Relaxed structures: InAl3As4

Films of InAl3As4 with (100) faces were cut to different thicknesses. Each has the bulk's composition, and bare surfaces. The in-plane lattice was held at the bulk's, and all atoms relaxed.

The (100) surface of InAl3As4 (I4/mmm), 5.4 Å film, relaxed in PBEsol (GPAW):
16
Lattice="5.3746 0 0 0 10.731 0 0 0 15.6856" pbc="T T F"
As 0 5.365 5.913
As 2.687 2.393 6.347
As 2.687 8.338 6.347
In 2.687 5.365 6.442
As 0 0 6.538
Al 0 2.727 6.823
Al 0 8.004 6.823
Al 2.687 0 7.203
Al 0 5.365 8.482
Al 2.687 2.638 8.862
Al 2.687 8.093 8.862
As 2.687 5.365 9.147
In 0 0 9.244
As 0 2.972 9.339
As 0 7.759 9.339
As 2.687 0 9.773

The (100) surface of InAl3As4 (I4/mmm), 8.1 Å film, relaxed in PBEsol (GPAW):
24
Lattice="5.3746 0 0 0 10.731 0 0 0 18.3713" pbc="T T F"
As 0 0 6.319
In 2.687 5.365 6.371
As 2.687 2.535 6.506
As 0 5.365 6.477
As 2.687 8.196 6.506
Al 2.687 0 6.663
Al 0 2.643 6.691
Al 0 8.088 6.691
In 0 0 9.186
As 2.687 0 9.186
Al 2.687 2.679 9.186
As 0 2.787 9.186
Al 0 5.365 9.186
As 2.687 5.365 9.186
As 0 7.944 9.186
Al 2.687 8.052 9.186
Al 2.687 0 11.708
Al 0 2.643 11.68
Al 0 8.088 11.68
As 2.687 2.535 11.865
As 0 5.365 11.894
As 2.687 8.196 11.865
In 2.687 5.365 12
As 0 0 12.052

The (100) surface of InAl3As4 (I4/mmm), 10.7 Å film, relaxed in PBEsol (GPAW):
32
Lattice="5.3746 0 0 0 10.731 0 0 0 21.0569" pbc="T T F"
As 0 0 6.338
As 0 5.365 6.271
In 2.687 5.365 6.426
As 2.687 2.501 6.498
As 2.687 8.23 6.498
Al 0 2.678 6.799
Al 0 8.053 6.799
Al 2.687 0 6.924
Al 0 5.365 8.868
In 0 0 9.049
Al 2.687 2.679 9.064
Al 2.687 8.052 9.064
As 2.687 5.365 9.189
As 0 2.799 9.341
As 0 7.932 9.341
As 2.687 0 9.498
As 0 5.365 11.559
As 2.687 2.567 11.715
As 2.687 8.164 11.715
As 0 0 11.868
Al 0 2.687 11.993
In 2.687 5.365 12.008
Al 0 8.044 11.993
Al 2.687 0 12.189
Al 0 5.365 14.133
Al 2.687 2.687 14.258
Al 2.687 8.044 14.258
In 0 0 14.631
As 0 2.865 14.559
As 0 7.866 14.559
As 2.687 5.365 14.719
As 2.687 0 14.786

The (100) surface of InAl3As4 (I4/mmm), 13.4 Å film, relaxed in PBEsol (GPAW):
40
Lattice="5.3746 0 0 0 10.731 0 0 0 23.7426" pbc="T T F"
As 0 0 6.29
In 2.687 5.365 6.332
As 0 5.365 6.44
As 2.687 2.517 6.568
As 2.687 8.214 6.568
Al 2.687 0 6.745
Al 0 2.666 6.795
Al 0 8.065 6.795
In 0 0 9.019
Al 0 5.365 9.092
As 2.687 5.365 9.12
Al 2.687 2.7 9.171
Al 2.687 8.031 9.171
As 2.687 0 9.338
As 0 2.808 9.335
As 0 7.923 9.335
As 0 0 11.871
Al 2.687 0 11.871
As 2.687 2.587 11.871
Al 0 2.661 11.871
As 0 5.365 11.871
In 2.687 5.365 11.871
Al 0 8.07 11.871
As 2.687 8.144 11.871
As 2.687 0 14.405
As 0 2.808 14.408
As 0 7.923 14.408
Al 2.687 2.7 14.571
As 2.687 5.365 14.623
Al 2.687 8.031 14.571
In 0 0 14.724
Al 0 5.365 14.65
Al 0 2.666 16.947
Al 0 8.065 16.947
Al 2.687 0 16.997
As 2.687 2.517 17.175
As 2.687 8.214 17.175
As 0 5.365 17.303
In 2.687 5.365 17.41
As 0 0 17.453
